Relaxed structures: SrS

In SrS, every Sr atom was replaced by Ca, Ba or Pb. Each began in the structure of SrS, and the atoms and the lattice relaxed within its symmetry.

CaS (Fm-3m), held on the lattice of SrS, relaxed in PBEsol (VASP):
{"group": "Fm-3m", "cell": {"a": 5.978}, "sites": [["Ca", "4a", 0, 0, 0], ["S", "4b", 0, 0, 0.5]]}
